Relaxed structures: Ga3Te2Se

In Ga3Te2Se, a fraction x of the Se atoms was replaced by S. Every composition used one cell of 12 atoms with 2 of these sites, and the atoms and the lattice relaxed.

Ga3Te2Se (C2/m), relaxed in r2SCAN+D3(BJ) (VASP):
{"group": "C2/m", "cell": {"a": 17.568, "b": 3.984, "c": 10.271, "beta": 105.52}, "sites": [["Ga", "4i", 0.0622, 0.5, 0.0876], ["Ga", "4i", 0.1376, 0, 0.4296], ["Ga", "4i", 0.2318, 0, 0.2962], ["Se", "4i", 0.145, 0, 0.0641], ["Te", "4i", 0.0382, 0.5, 0.3349], ["Te", "4i", 0.1678, 0, 0.6954]]}

Ga6Te4SeS (Cm), relaxed in PBE+D3(BJ) (GPAW):
{"group": "Cm", "cell": {"a": 17.156, "b": 3.977, "c": 10.107, "beta": 104.09}, "sites": [["Ga", "2a", 0.0596, 0.5, 0.0901], ["Ga", "2a", 0.1389, 0, 0.4368], ["Ga", "2a", 0.2346, 0, 0.2933], ["Ga", "2a", 0.2679, 0.5, 0.7076], ["Ga", "2a", 0.3634, 0.5, 0.5639], ["Ga", "2a", 0.4332, 0, 0.9124], ["S", "2a", 0.3538, 0.5, 0.9298], ["Se", "2a", 0.1449, 0, 0.0591], ["Te", "2a", 0.0362, 0.5, 0.3432], ["Te", "2a", 0.1648, 0, 0.7061], ["Te", "2a", 0.3378, 0.5, 0.2942], ["Te", "2a", 0.4649, 0, 0.6635]]}

Ga3Te2S (C2/m), relaxed in PBE+D3(BJ) (GPAW):
{"group": "C2/m", "cell": {"a": 17.197, "b": 3.948, "c": 10.052, "beta": 104.53}, "sites": [["Ga", "4i", 0.0629, 0.5, 0.0905], ["Ga", "4i", 0.1382, 0, 0.4401], ["Ga", "4i", 0.2309, 0, 0.2916], ["S", "4i", 0.1418, 0, 0.0698], ["Te", "4i", 0.0353, 0.5, 0.3421], ["Te", "4i", 0.1662, 0, 0.7117]]}
